Computed properties of MgTiO3 (P4mm)

This crystal was built from BaTiO3 (P4mm) by replacing Ba by Mg.

We optimised the atoms and lattice with plane-wave PBEsol in VASP, keeping the symmetry. We then ran G0W0@PBE (VASP) on the result. For comparison we relaxed it with the machine-learned potential SevenNet-l3i5+D3(BJ).

Computing times, on virtual CPUs of a shared server
Method | k-points | One run
PBEsol (VASP) | 7×7×7 | 30 s on 1 CPU
SCAN (VASP) | 7×7×7 | 77 s on 1 CPU
HSE06 (VASP) | 4×4×4 | 7.1 min on 1 CPU
G0W0@PBE (VASP) | 3×3×3 | 5.4 min on 2 CPUs
SevenNet-l3i5+D3(BJ) | n/a | under 1 s on 1 CPU
One run is the wall time to compute the 5-atom cell from scratch, at fixed geometry with those k-points, plus any analysis of its bands, orbitals and charges, which differs between methods.

An atom moved by 0.9 Å as the cell relaxed, so its bonds may not be those that it was built with. A machine-learned potential finds that this structure, once disturbed, distorts and gains at least 174 meV per atom. The G0W0@PBE k-mesh misses a band edge, which was reached by a step of 0.41 eV along the PBEsol bands.

Property | PBEsol | G0W0@PBE | SevenNet-l3i5+D3(BJ)
Band gap (eV) | 2.83 | 4.46 | n/a
Formation energy (eV/atom) | −2.834 | n/a | −2.770
Volume per atom (Å³) | 12.23 | n/a | 12.45
Mean static permittivity | 14.5 | n/a | n/a

In PBEsol the gap is indirect; the valence edge is mainly O p; the conduction edge is mainly Ti d. Local-orbital PBE in the program CP2K has no result, as it failed a test of convergence. The force field rigid-ion Morse has no result, as it relaxes the crystal to another structure.

A sample of this composition has been made, with a cell that fits R-3 (Sánchez-Zambrano et al., 2022).

At 0 K, PBEsol finds it unstable against strain, though PBEsol in the program Quantum ESPRESSO finds no imaginary vibration at the zone centre.

The crystal is tetragonal (P4mm). Its primitive cell in fractional coordinates:
a, b, c = 3.687, 3.687, 4.496 Å; α, β, γ = 90°, 90°, 90°
O 0 0.5 0.9812
O 0.5 0 0.9812
O 0 0 0.4999
Ti 0 0 0.1162
Mg 0.5 0.5 0.7814